Relaxed structures: BiSbTe2

One point defect at a time was put into BiSbTe2: Te-on-Sb antisite (site 3 of 3); Sb-on-Te antisite (site 5 of 6). The perfect cell has 36 atoms. Its lattice was held, and the atoms relaxed.

BiSbTe2 (P3m1), relaxed in LDA (VASP):
{"group": "P3m1", "cell": {"a": 4.338, "c": 23.334}, "sites": [["Bi", "1a", 0, 0, 0.8735], ["Bi", "1b", "1/3", "2/3", 0.2911], ["Bi", "1c", "2/3", "1/3", 0.4693], ["Sb", "1a", 0, 0, 0.1236], ["Sb", "1b", "1/3", "2/3", 0.5387], ["Sb", "1c", "2/3", "1/3", 0.706], ["Te", "1a", 0, 0, 0.3673], ["Te", "1a", 0, 0, 0.6346], ["Te", "1b", "1/3", "2/3", 0.0525], ["Te", "1b", "1/3", "2/3", 0.788], ["Te", "1c", "2/3", "1/3", 0.2064], ["Te", "1c", "2/3", "1/3", 0.949]]}

A neutral Te-on-Sb antisite (site 3 of 3) in BiSbTe2 (P3m1), 36-atom cell, relaxed in LDA (VASP):
{"group": "P31m", "cell": {"a": 7.514, "c": 23.334}, "sites": [["Bi", "1a", 0, 0, 0.7108], ["Bi", "2b", "1/3", "2/3", 0.7094], ["Bi", "3c", 0, 0.3334, 0.1259], ["Bi", "3c", 0, 0.657, 0.5337], ["Sb", "2b", "1/3", "2/3", 0.4609], ["Sb", "3c", 0, 0.3332, 0.8762], ["Sb", "3c", 0, 0.6664, 0.2928], ["Te", "1a", 0, 0, 0.2115], ["Te", "1a", 0, 0, 0.4668], ["Te", "1a", 0, 0, 0.9467], ["Te", "2b", "1/3", "2/3", 0.2117], ["Te", "2b", "1/3", "2/3", 0.9467], ["Te", "3c", 0, 0.3329, 0.6324], ["Te", "3c", 0, 0.3356, 0.3647], ["Te", "3c", 0, 0.6661, 0.7925], ["Te", "3c", 0, 0.6663, 0.0506]]}

A neutral Sb-on-Te antisite (site 5 of 6) in BiSbTe2 (P3m1), 36-atom cell, relaxed in LDA (VASP):
{"group": "P31m", "cell": {"a": 7.514, "c": 23.334}, "sites": [["Bi", "1a", 0, 0, 0.5328], ["Bi", "2b", "1/3", "2/3", 0.5314], ["Bi", "3c", 0, 0.3267, 0.7105], ["Bi", "3c", 0, 0.6673, 0.1254], ["Sb", "1a", 0, 0, 0.2937], ["Sb", "1a", 0, 0, 0.7941], ["Sb", "2b", "1/3", "2/3", 0.2942], ["Sb", "3c", 0, 0.3326, 0.4626], ["Sb", "3c", 0, 0.6762, 0.8744], ["Te", "1a", 0, 0, 0.0494], ["Te", "2b", "1/3", "2/3", 0.0498], ["Te", "2b", "1/3", "2/3", 0.7933], ["Te", "3c", 0, 0.3316, 0.9468], ["Te", "3c", 0, 0.3333, 0.2123], ["Te", "3c", 0, 0.6662, 0.3664], ["Te", "3c", 0, 0.6671, 0.6325]]}
